Trigonal Mo2Ru2CP3 from first principles

Mo2Ru2CP3 was built from Mo2Ru2CN3 (P3m1; itself made from MoN by substitution) by replacing N by P.

The geometry is from r2SCAN (VASP, 520 eV cutoff) under symmetry constraints. Values from PBE (Quantum ESPRESSO) and the machine-learned potential PET-MAD-S 1.6 follow a separate relaxation.

Computing times, on virtual CPUs of a shared server
Method | k-points | One run
r2SCAN (VASP) | 13×13×3 | not given
PBE (Quantum ESPRESSO) | 13×13×3 | 1.9 min on 4 CPUs
rSCAN (VASP) | 13×13×3 | not given
PET-MAD-S 1.6 | n/a | under 1 s on 1 CPU
One run is the wall time to compute the 8-atom cell from scratch, at fixed geometry with those k-points, plus any analysis of its bands, orbitals and charges, which differs between methods.

The density of states is a broadened average over interpolated bands, and can be 20% or more from the value at the Fermi level itself. The formation energy's elemental references include diamond-cubic C and orthorhombic P.

The crystal is trigonal (P3m1). Its primitive cell in fractional coordinates:
a, b, c = 3.218, 3.218, 11.767 Å; α, β, γ = 90°, 90°, 120°
C 0 0 0.8739
P 0.6667 0.3333 0.3696
P 0 0 0.6427
P 0.6667 0.3333 0.1195
Mo 0.3333 0.6667 0.5028
Mo 0.3333 0.6667 0.9855
Ru 0.3333 0.6667 0.2465
Ru 0.3333 0.6667 0.7594

At 0 K, PET-MAD-S 1.6 finds no imaginary vibration in a supercell of 32 atoms.

Formation energy (eV/atom): r2SCAN gives −0.210, PBE gives −0.196, PET-MAD-S 1.6 gives −0.220
Volume per atom (Å³): r2SCAN gives 13.19, PBE gives 13.27, PET-MAD-S 1.6 gives 13.12
Bulk modulus (GPa): PET-MAD-S 1.6 gives 226
Density of states at E_F (states/eV per atom): r2SCAN gives 0.60, PBE gives 0.67

It has no band gap in r2SCAN, and the states at the Fermi level are mainly Ru d and Mo d.